Relaxed structures: K2CuLaCl6

In K2CuLaCl6 at 2 GPa, every K atom was replaced by Na, Ag or Cs. Each began in the structure of K2CuLaCl6, and the atoms and the lattice relaxed at 2 GPa within its symmetry.

Na2CuLaCl6 (Fm-3m), at 2 GPa, relaxed in PBEsol (VASP):
{"group": "Fm-3m", "cell": {"a": 10.141}, "sites": [["Cl", "24e", 0, 0, 0.2644], ["Cu", "4b", 0, 0, 0.5], ["La", "4a", 0, 0, 0], ["Na", "8c", 0.25, 0.25, 0.25]]}

Ag2CuLaCl6 (Fm-3m), at 2 GPa, relaxed in PBEsol (VASP):
{"group": "Fm-3m", "cell": {"a": 9.998}, "sites": [["Ag", "8c", 0.25, 0.25, 0.25], ["Cl", "24e", 0, 0, 0.2659], ["Cu", "4b", 0, 0, 0.5], ["La", "4a", 0, 0, 0]]}

Cs2CuLaCl6 (Fm-3m), at 2 GPa, relaxed in PBEsol (VASP):
{"group": "Fm-3m", "cell": {"a": 10.301}, "sites": [["Cl", "24e", 0, 0, 0.2632], ["Cs", "8c", 0.25, 0.25, 0.25], ["Cu", "4b", 0, 0, 0.5], ["La", "4a", 0, 0, 0]]}
